Relaxed structures: CoNi4Si10

Films of CoNi4Si10 were cut with (001) or (100) faces. Each has the bulk's composition, and bare surfaces. Indices refer to the conventional cell of the ordered crystal (C2/m). On the cubic axes of the simpler crystal in which Co and Ni aren't told apart, (001) is of the type {311} and (100) is of the type {211}. The in-plane lattice was held at the bulk's, and all atoms relaxed.

The (001) surface of CoNi4Si10 (C2/m), 8.1 Å film, relaxed in PBE (VASP):
15
Lattice="3.838 0 0 -1.919 6.3578 0 0 0 20.294" pbc="T T F"
Si 0 6.302 6.559
Ni 0 3.962 6.971
Si 0 1.6 7.163
Si 1.919 3.459 8.116
Ni 1.919 1.131 8.594
Si 0 5.179 8.929
Si 0 0.582 9.763
Co 1.919 4.656 10.147
Si 1.919 2.372 10.531
Si 0 4.134 11.365
Ni 0 1.824 11.7
Si 1.919 5.853 12.178
Si 1.919 1.354 13.131
Ni 0 5.351 13.323
Si 0 3.01 13.735

The (100) surface of CoNi4Si10 (C2/m), 11.0 Å film, relaxed in PBE (VASP):
30
Lattice="9.3682 0 0 0 3.838 0 0 0 22.9517" pbc="T T F"
Si 2.298 0 6.606
Si 6.992 0 6.559
Ni 9.339 0 6.62
Si 3.752 1.919 7.501
Si 8.536 1.919 7.533
Ni 6.135 1.919 7.568
Si 0.799 0 8.731
Si 5.403 0 8.662
Co 3.099 0 8.819
Si 6.983 1.919 9.72
Si 2.369 1.919 9.838
Ni 9.326 1.919 9.806
Si 3.939 0 10.928
Ni 6.299 0 10.874
Si 8.633 0 10.954
Si 0.836 1.919 11.998
Si 5.53 1.919 12.024
Ni 3.17 1.919 12.077
Ni 0.142 0 13.146
Si 7.099 0 13.113
Si 2.485 0 13.231
Co 6.37 1.919 14.133
Si 8.67 1.919 14.22
Si 4.066 1.919 14.289
Si 0.933 0 15.419
Ni 3.334 0 15.384
Si 5.717 0 15.45
Ni 0.13 1.919 16.331
Si 7.171 1.919 16.345
Si 2.476 1.919 16.392
